Relaxed structures: NbSe2

Shear strain was applied to NbSe2 between [11-20] and [0001]. The strain is the decrease of the right angle between them, in hundredths of a radian. Only the atoms relaxed in the strained cells.

NbSe2 (P-3m1), relaxed in vdW-DF-cx (VASP):
{"group": "P-3m1", "cell": {"a": 3.438, "c": 6.205}, "sites": [["Nb", "1a", 0, 0, 0], ["Se", "2d", "1/3", "2/3", 0.2723]]}

NbSe2 (P-3m1), relaxed in vdW-DF-C09 (SIESTA):
{"group": "P-3m1", "cell": {"a": 3.449, "c": 6.179}, "sites": [["Nb", "1a", 0, 0, 0], ["Se", "2d", "1/3", "2/3", 0.2723]]}

NbSe2 (P-3m1), +1.8% shear strain between [11-20] and [0001], relaxed in rVV10 (our DFT code):
{"group": "P-1", "cell": {"a": 3.525, "b": 3.525, "c": 6.326, "alpha": 90.52, "beta": 90.52, "gamma": 120.0}, "sites": [["Nb", "1a", 0, 0, 0], ["Se", "2i", 0.3413, 0.6746, 0.266]]}

NbSe2 (P-3m1), +1.8% shear strain between [11-20] and [0001], relaxed in BEEF-vdW (VASP):
{"group": "P-1", "cell": {"a": 3.492, "b": 3.492, "c": 6.625, "alpha": 90.52, "beta": 90.52, "gamma": 120.0}, "sites": [["Nb", "1a", 0, 0, 0], ["Se", "2i", 0.3418, 0.6751, 0.2535]]}

NbSe2 (P-3m1), +1.8% shear strain between [11-20] and [0001], relaxed in r2SCAN+D3(BJ) (GPAW):
{"group": "P-1", "cell": {"a": 3.48, "b": 3.48, "c": 6.23, "alpha": 90.52, "beta": 90.52, "gamma": 120.0}, "sites": [["Nb", "1a", 0, 0, 0], ["Se", "2i", 0.3412, 0.6744, 0.264]]}

NbSe2 (P-3m1), +1.8% shear strain between [11-20] and [0001], relaxed in HSE06+D3(BJ) (our DFT code):
{"group": "P-1", "cell": {"a": 3.391, "b": 3.391, "c": 5.993, "alpha": 90.52, "beta": 90.52, "gamma": 120.0}, "sites": [["Nb", "1a", 0, 0, 0], ["Se", "2i", 0.3409, 0.6742, 0.2777]]}

NbSe2 (P-3m1), +1.8% shear strain between [11-20] and [0001], relaxed in vdW-DF-C09 (SIESTA):
{"group": "P-1", "cell": {"a": 3.45, "b": 3.45, "c": 6.179, "alpha": 90.52, "beta": 90.52, "gamma": 120.0}, "sites": [["Nb", "1a", 0, 0, 0], ["Se", "2i", 0.3411, 0.6746, 0.2723]]}

NbSe2 (P-3m1), +3.6% shear strain between [11-20] and [0001], relaxed in rVV10 (our DFT code):
{"group": "P-1", "cell": {"a": 3.525, "b": 3.525, "c": 6.327, "alpha": 91.03, "beta": 91.03, "gamma": 119.99}, "sites": [["Nb", "1a", 0, 0, 0], ["Se", "2i", 0.3493, 0.6824, 0.266]]}

NbSe2 (P-3m1), +3.6% shear strain between [11-20] and [0001], relaxed in BEEF-vdW (VASP):
{"group": "P-1", "cell": {"a": 3.492, "b": 3.492, "c": 6.626, "alpha": 91.03, "beta": 91.03, "gamma": 119.99}, "sites": [["Nb", "1a", 0, 0, 0], ["Se", "2i", 0.3503, 0.6834, 0.2535]]}

NbSe2 (P-3m1), +3.6% shear strain between [11-20] and [0001], relaxed in r2SCAN+D3(BJ) (GPAW):
{"group": "P-1", "cell": {"a": 3.48, "b": 3.48, "c": 6.231, "alpha": 91.03, "beta": 91.03, "gamma": 119.99}, "sites": [["Nb", "1a", 0, 0, 0], ["Se", "2i", 0.3491, 0.6822, 0.2639]]}

NbSe2 (P-3m1), +3.6% shear strain between [11-20] and [0001], relaxed in HSE06+D3(BJ) (our DFT code):
{"group": "P-1", "cell": {"a": 3.391, "b": 3.391, "c": 5.994, "alpha": 91.03, "beta": 91.03, "gamma": 119.99}, "sites": [["Nb", "1a", 0, 0, 0], ["Se", "2i", 0.3487, 0.6817, 0.2776]]}

NbSe2 (P-3m1), +3.6% shear strain between [11-20] and [0001], relaxed in vdW-DF-C09 (SIESTA):
{"group": "P-1", "cell": {"a": 3.45, "b": 3.45, "c": 6.18, "alpha": 91.03, "beta": 91.03, "gamma": 119.99}, "sites": [["Nb", "1a", 0, 0, 0], ["Se", "2i", 0.3489, 0.6821, 0.2723]]}

NbSe2 (P-3m1), +5.4% shear strain between [11-20] and [0001], relaxed in rVV10 (our DFT code):
{"group": "P-1", "cell": {"a": 3.525, "b": 3.525, "c": 6.328, "alpha": 91.55, "beta": 91.55, "gamma": 119.98}, "sites": [["Nb", "1a", 0, 0, 0], ["Se", "2i", 0.3574, 0.6902, 0.266]]}

NbSe2 (P-3m1), +5.4% shear strain between [11-20] and [0001], relaxed in vdW-DF-cx (VASP):
{"group": "P-1", "cell": {"a": 3.439, "b": 3.439, "c": 6.207, "alpha": 91.55, "beta": 91.55, "gamma": 119.98}, "sites": [["Nb", "1a", 0, 0, 0], ["Se", "2i", 0.3576, 0.6903, 0.2722]]}

NbSe2 (P-3m1), +5.4% shear strain between [11-20] and [0001], relaxed in BEEF-vdW (VASP):
{"group": "P-1", "cell": {"a": 3.493, "b": 3.493, "c": 6.627, "alpha": 91.55, "beta": 91.55, "gamma": 119.98}, "sites": [["Nb", "1a", 0, 0, 0], ["Se", "2i", 0.3588, 0.6918, 0.2536]]}

NbSe2 (P-3m1), +5.4% shear strain between [11-20] and [0001], relaxed in r2SCAN+D3(BJ) (GPAW):
{"group": "P-1", "cell": {"a": 3.48, "b": 3.48, "c": 6.232, "alpha": 91.55, "beta": 91.55, "gamma": 119.98}, "sites": [["Nb", "1a", 0, 0, 0], ["Se", "2i", 0.3572, 0.6899, 0.2639]]}

NbSe2 (P-3m1), +5.4% shear strain between [11-20] and [0001], relaxed in HSE06+D3(BJ) (our DFT code):
{"group": "P-1", "cell": {"a": 3.391, "b": 3.391, "c": 5.995, "alpha": 91.55, "beta": 91.55, "gamma": 119.98}, "sites": [["Nb", "1a", 0, 0, 0], ["Se", "2i", 0.3567, 0.6892, 0.2775]]}

NbSe2 (P-3m1), +5.4% shear strain between [11-20] and [0001], relaxed in vdW-DF-C09 (SIESTA):
{"group": "P-1", "cell": {"a": 3.45, "b": 3.45, "c": 6.181, "alpha": 91.55, "beta": 91.55, "gamma": 119.98}, "sites": [["Nb", "1a", 0, 0, 0], ["Se", "2i", 0.3573, 0.6898, 0.2722]]}
